Sc3GaAl3N7 (R3m)

The starting structure is that of ScN (Fm-3m), with 3/7 of the Sc replaced by Al and 1/7 of the Sc replaced by Ga in one ordered arrangement.

Method
Structure relaxed by r2SCAN in the program VASP. Also run on that structure: the hybrid HSE06 (VASP). Relaxed separately: PBEsol (VASP).

Computing times, on virtual CPUs of a shared Intel Xeon server
Method | k-points | One run
r2SCAN (VASP) | 9×9×9 | 4.3 min on 4 CPUs
PBEsol (VASP) | 9×9×9 | 4.3 min on 2 CPUs
rSCAN (VASP) | 9×9×9 | 16 min on 2 CPUs
MS0 (VASP) | 9×9×9 | 7 min on 2 CPUs
HSE06 (VASP) | 5×5×5 | 59 min on 16 CPUs
One run is the wall time to compute the 14-atom cell from scratch, at fixed geometry with those k-points, plus any analysis of its bands, orbitals and charges, which differs between methods.

Structure
data_Sc3GaAl3N7
_symmetry_space_group_name_H-M 'R3m'
_symmetry_Int_Tables_number 160
_cell_length_a 3.036
_cell_length_b 3.036
_cell_length_c 51.534
_cell_angle_alpha 90
_cell_angle_beta 90
_cell_angle_gamma 120
loop_
_atom_site_label
_atom_site_fract_x
_atom_site_fract_y
_atom_site_fract_z
N1 0 0 0.3544
N2 0 0 0.0725
N3 0 0 0.7855
N4 0 0 0.5036
N5 0 0 0.2145
N6 0 0 0.9255
N7 0 0 0.644
Al1 0 0 0.9992
Al2 0 0 0.8587
Al3 0 0 0.5703
Sc1 0 0 0.7137
Sc2 0 0 0.1443
Sc3 0 0 0.2847
Ga1 0 0 0.429

Properties
Property | Method and value
Band gap (eV) | r2SCAN gives 1.43, HSE06 gives 2.18, PBEsol gives 0.95
Formation energy (eV/atom) | r2SCAN gives −1.537, PBEsol gives −1.448
Volume per atom (Å³) | r2SCAN gives 9.79, PBEsol gives 9.71
Harmonic-mean electron mass (m_e) | r2SCAN gives 0.476, PBEsol gives 0.433
Harmonic-mean hole mass (m_e) | r2SCAN gives 0.67, PBEsol gives 0.64

In r2SCAN the gap is indirect; the valence edge is mainly N p; the conduction edge is mainly Sc d.

Stability
At 0 K, the machine-learned potential PET-MAD-S 1.6 finds no imaginary vibration in a supercell of 56 atoms.